Relaxed structures: ZrTi2O6

One point defect at a time was put into ZrTi2O6: O vacancy (site 2 of 3); Zr-on-Ti antisite; Zr interstitial. The perfect cell has 36 atoms. Its lattice was held, and the atoms relaxed.

A neutral O vacancy (site 2 of 3) in ZrTi2O6 (C2), 36-atom cell, relaxed in PBEsol:
35
Lattice="-0.0588 5.7139 6.3896 -0.0588 -5.7139 6.3896 10.3313 0 -0.0936" pbc="T T T"
O 9.198 1.746 2.044
O 3.983 -1.048 2.124
O 1.117 -1.538 2.158
O 6.324 1.06 2.206
Zr -0.004 -2.791 3.164
Zr 5.135 -0.028 3.319
O 6.305 -1.216 4.319
O 9.166 -1.883 4.351
O 1.119 1.751 4.378
O 3.976 0.955 4.569
Ti 2.549 -4.242 5.248
Ti 7.699 4.262 5.19
Ti 7.714 -1.574 5.378
Ti 2.491 1.366 5.489
O 7.323 2.684 5.988
O 2.73 -2.669 6.15
O 7.33 -3.041 6.362
O 7.992 -0.158 6.47
O 7.943 5.523 6.474
O 2.721 2.733 6.644
Ti 2.45 -1.301 7.29
Ti 7.684 1.444 7.255
Ti 7.67 -4.414 7.478
Ti 2.494 4.339 7.473
O 3.92 -0.857 8.215
O 9.125 1.96 8.206
O 1.065 -1.69 8.388
O 6.271 1.292 8.364
Zr 5.093 0.154 9.422
Zr -0.024 -2.818 9.587
O 6.267 -0.977 10.503
O 1.087 1.675 10.528
O 9.135 -1.699 10.589
O 3.956 1.181 10.632
O 2.242 0.03 12.721

A neutral Zr-on-Ti antisite in ZrTi2O6 (C2), 36-atom cell, relaxed in PBEsol:
36
Lattice="-0.0588 5.7139 6.3896 -0.0588 -5.7139 6.3896 10.3313 0 -0.0936" pbc="T T T"
O 4.13 -0.973 1.906
O 6.369 1.32 1.981
O 1.265 -1.586 2.253
Zr 5.19 0.196 3.058
Zr 0.02 -2.698 3.271
O 3.931 1.245 4.106
O 9.143 -1.565 4.208
O 6.301 -0.835 4.291
O 0.839 1.853 4.375
O 1.05 -3.834 4.485
Ti 7.703 -1.386 5.277
Zr 2.427 1.281 5.339
Ti 7.609 4.229 5.27
Ti 2.494 -4.432 5.387
O 7.345 -3.012 5.983
O 2.189 -0.517 6.072
O 7.391 2.654 6.147
O 2.185 5.36 6.107
O 7.963 5.542 6.461
O 8.047 -0.186 6.595
O 2.883 -3.288 6.739
O 2.788 2.55 6.781
Ti 7.7 -4.269 7.235
Ti 2.589 -1.632 7.428
Ti 7.753 1.408 7.41
Ti 2.568 4.208 7.458
O 9.161 -3.774 8.16
O 4.036 -0.976 8.29
O 9.208 1.933 8.347
O 6.347 1.213 8.527
O 1.197 -1.675 8.572
Zr 10.164 -2.697 9.441
Zr 5.066 0.122 9.533
O 8.909 -1.618 10.486
O 3.82 1.166 10.623
O 6.064 -1.04 10.74

A neutral Zr interstitial in ZrTi2O6 (C2), 36-atom cell, relaxed in PBEsol:
37
Lattice="-0.0588 5.7139 6.3896 -0.0588 -5.7139 6.3896 10.3313 0 -0.0936" pbc="T T T"
O 2.54 -0.256 0.3
O 6.467 0.726 1.882
O 9.322 1.623 1.929
O 4.094 -1.496 2.495
O 1.48 -2.186 2.612
Zr 5.299 -0.067 3.221
Zr -0.006 -3.15 3.662
O 4.218 1.344 4.076
O 1.331 2.089 4.14
Zr 2.845 -2.191 4.324
O 6.458 -0.977 4.472
O 9.28 -1.95 4.722
Ti 7.587 4.477 5.025
Ti 2.727 1.44 5.089
Ti 2.244 -4.622 5.34
O 2.502 -0.392 5.496
Ti 7.836 -1.327 5.602
O 7.328 3.117 6.188
O 2.728 -3.01 6.31
O 8.155 0.228 6.466
O 2.923 2.48 6.562
O 7.32 -2.659 6.722
Ti 2.407 -1.409 7.156
Ti 7.778 -4.311 7.304
Ti 7.681 1.745 7.351
Ti 2.663 3.96 7.64
O 0.877 -1.596 8.119
O 3.777 -0.774 8.18
O 6.178 1.38 8.333
O 9.051 2.177 8.407
Zr -0.085 -2.726 9.406
Zr 4.895 0.333 9.354
O 8.868 -1.748 10.306
O 3.59 1.46 10.406
O 6.002 -0.795 10.511
O 0.569 0.911 10.937
O 8.016 0.266 12.316
